Computed properties of ZrBe5 (R32)

This crystal was built from Be (P63/mmc) by replacing 16.7% of the Be by Zr in an ordered pattern.

We optimised the atoms and lattice with plane-wave PBE in VASP, keeping the symmetry. For comparison we relaxed it with the machine-learned potential PET-OMAD-S.

Computing times, on virtual CPUs of a shared server
Method | k-points | One run
PBE (VASP) | 13×13×13 | 69 s on 1 CPU
r2SCAN (VASP) | 13×13×13 | 3.9 min on 1 CPU
PET-OMAD-S | n/a | under 1 s on 1 CPU
One run is the wall time to compute the 6-atom cell from scratch, at fixed geometry with those k-points, plus any analysis of its bands, orbitals and charges, which differs between methods.

A machine-learned potential finds that this structure, once disturbed, distorts and gains at least 413 meV per atom. The plasma energy is the unscreened one, from the bands' slopes on the Fermi surface, which was sampled on a fine grid of its own, and not on the k-mesh. It is not the plasmon's energy, which is shifted by transitions between bands. Among metals that have been measured, Drude fits to optical data mostly come within 10% of such values for simple and noble metals. They are up to about 40% lower for transition metals and their compounds, and lower still for strongly correlated ones. The mean over directions is a root mean square. The product ρλ of resistivity and mean free path follows from the Fermi surface alone, which was sampled on a fine grid of its own, and not on the k-mesh. It assumes one mean free path λ for all electrons, and gives neither ρ nor λ by itself. The smaller it is, the less resistivity a thin film's or wire's surfaces add. As a guide to real films it is rough: among metals that have been measured, fits to resistivity against thickness match it for some, and are larger for most, at times tenfold. The mean over directions is a harmonic one.

Method | Formation energy (eV/atom) | Volume per atom (Å³) | Drude plasma energy (mean over directions), in eV | Resistivity times mean free path, ρλ (mean over directions), in 10⁻¹⁶ Ω m²
PBE | 0.346 | 11.69 | 3.63 | 17.8
PET-OMAD-S | 0.334 | 11.50 | n/a | n/a

It has no band gap in PBE, and the states at the Fermi level are mainly Zr d and Be p.

At 0 K, PET-OMAD-S finds it unstable, with imaginary vibration at the zone centre (down to 169i cm⁻¹). In PBE it is unstable against its elements.

data_ZrBe5
_symmetry_space_group_name_H-M 'R32'
_symmetry_Int_Tables_number 155
_cell_length_a 4.192
_cell_length_b 4.192
_cell_length_c 13.823
_cell_angle_alpha 90
_cell_angle_beta 90
_cell_angle_gamma 120
loop_
_atom_site_label
_atom_site_fract_x
_atom_site_fract_y
_atom_site_fract_z
Zr1 0 0 0
Be1 0 0 0.3655
Be2 0 0.3239 0.5